Relaxed structures: TiFe2Ga

In TiFe2Ga, every Ti atom was replaced by V, Zr or Ta. Each began in the structure of TiFe2Ga, and the atoms and the lattice relaxed within its symmetry.

TiFe2Ga (Fm-3m), spin-polarized, relaxed in MS2 (VASP):
{"group": "Fm-3m", "cell": {"a": 5.763}, "sites": [["Fe", "8c", 0.25, 0.25, 0.25], ["Ga", "4b", 0, 0, 0.5], ["Ti", "4a", 0, 0, 0]]}

VFe2Ga (Fm-3m), relaxed in MS2 (VASP):
{"group": "Fm-3m", "cell": {"a": 5.654}, "sites": [["Fe", "8c", 0.25, 0.25, 0.25], ["Ga", "4b", 0, 0, 0.5], ["V", "4a", 0, 0, 0]]}

ZrFe2Ga (Fm-3m), spin-polarized, relaxed in PBEsol (our DFT code):
{"group": "Fm-3m", "cell": {"a": 5.967}, "sites": [["Fe", "8c", 0.25, 0.25, 0.25], ["Ga", "4b", 0, 0, 0.5], ["Zr", "4a", 0, 0, 0]]}

ZrFe2Ga (Fm-3m), spin-polarized, relaxed in MS2 (VASP):
{"group": "Fm-3m", "cell": {"a": 5.984}, "sites": [["Fe", "8c", 0.25, 0.25, 0.25], ["Ga", "4b", 0, 0, 0.5], ["Zr", "4a", 0, 0, 0]]}

TaFe2Ga (Fm-3m), relaxed in r2SCAN (our DFT code):
{"group": "Fm-3m", "cell": {"a": 5.862}, "sites": [["Fe", "8c", 0.25, 0.25, 0.25], ["Ga", "4b", 0, 0, 0.5], ["Ta", "4a", 0, 0, 0]]}

TaFe2Ga (Fm-3m), relaxed in PBEsol (our DFT code):
{"group": "Fm-3m", "cell": {"a": 5.841}, "sites": [["Fe", "8c", 0.25, 0.25, 0.25], ["Ga", "4b", 0, 0, 0.5], ["Ta", "4a", 0, 0, 0]]}

TaFe2Ga (Fm-3m), relaxed in MS2 (VASP):
{"group": "Fm-3m", "cell": {"a": 5.839}, "sites": [["Fe", "8c", 0.25, 0.25, 0.25], ["Ga", "4b", 0, 0, 0.5], ["Ta", "4a", 0, 0, 0]]}

ZrFe2Ga (Fm-3m), held on the lattice of TiFe2Ga, spin-polarized, relaxed in r2SCAN (our DFT code) (doubtful):
{"group": "Fm-3m", "cell": {"a": 5.786}, "sites": [["Fe", "8c", 0.25, 0.25, 0.25], ["Ga", "4b", 0, 0, 0.5], ["Zr", "4a", 0, 0, 0]]}

ZrFe2Ga (Fm-3m), held on the lattice of TiFe2Ga, spin-polarized, relaxed in PBEsol (our DFT code):
{"group": "Fm-3m", "cell": {"a": 5.751}, "sites": [["Fe", "8c", 0.25, 0.25, 0.25], ["Ga", "4b", 0, 0, 0.5], ["Zr", "4a", 0, 0, 0]]}

ZrFe2Ga (Fm-3m), held on the lattice of TiFe2Ga, spin-polarized, relaxed in MS2 (VASP):
{"group": "Fm-3m", "cell": {"a": 5.763}, "sites": [["Fe", "8c", 0.25, 0.25, 0.25], ["Ga", "4b", 0, 0, 0.5], ["Zr", "4a", 0, 0, 0]]}
